Relaxed structures: TaWSe4

In TaWSe4, every Se atom was replaced by S or Te. Each began in the structure of TaWSe4, and the atoms and the lattice relaxed within its symmetry.

TaWS4 (P-6m2), held on the lattice of TaWSe4, relaxed in rev-vdW-DF2 (Quantum ESPRESSO):
{"group": "P-6m2", "cell": {"a": 3.372, "c": 12.966}, "sites": [["S", "2g", 0, 0, 0.3831], ["S", "2h", "1/3", "2/3", 0.12], ["Ta", "1a", 0, 0, 0], ["W", "1d", "1/3", "2/3", 0.5]]}
